Hf6P3Se4S2 (C2/m)

Hf6P3Se4S2 was modelled from Hf2PSe2 (R-3m) by replacing 33.3% of the Se by S in an ordered pattern.

Method
r2SCAN+D3(BJ): meta-GGA DFT (VASP), gave the structure
rev-vdW-DF2: plane-wave DFT (VASP), relaxed for itself

Computing times, on virtual CPUs of a shared Intel Xeon server
Method | k-points | One run
r2SCAN+D3(BJ) (VASP) | 6×6×3 | not given
r2SCAN+D3(BJ) (GPAW) | 6×6×3 | 23 min on 8 CPUs
rev-vdW-DF2 (VASP) | 6×6×3 | not given
One run is the wall time to compute the 15-atom cell from scratch, at fixed geometry with those k-points, plus any analysis of its bands, orbitals and charges, which differs between methods.

The formation energy's elemental references include orthorhombic P and the S8 molecule. The density of states is a broadened average over interpolated bands, and can be 20% or more from the value at the Fermi level itself. The k-mesh alone can make changes of about 3% in the density of states, so its trend here is hardly resolved.

Structure
The crystal is monoclinic (C2/m). Its primitive cell in extended XYZ format, in Å:
15
Lattice="-0.0007 6.352 -0.0089 5.5007 -3.1766 -0.0089 -1.8113 -1.0458 -9.1229" pbc="T T T"
P 5.494 -3.165 -0.009
P 3.667 0 -0.009
P 1.84 3.164 -0.009
S 1.826 -1.063 -2.938
S 3.697 0.017 -6.203
Se -0.01 2.117 -3.104
Se 3.662 2.109 -3.113
Se 0.032 0.013 -6.028
Se 1.86 3.197 -6.037
Hf 1.879 1.062 -7.619
Hf 0.005 4.238 -7.624
Hf 3.693 -2.08 -7.619
Hf 0.016 4.244 -1.516
Hf 3.643 -2.108 -1.522
Hf 1.83 1.033 -1.522

Properties
Property | r2SCAN+D3(BJ) | rev-vdW-DF2
Formation energy (eV/atom) | −1.573 | −1.413
Volume per atom (Å³) | 21.26 | 21.25
Density of states within 0.4 eV of E_F (states/eV per atom) | 0.27 | 0.28

It has no band gap in r2SCAN+D3(BJ), and the states at the Fermi level are mainly Hf d.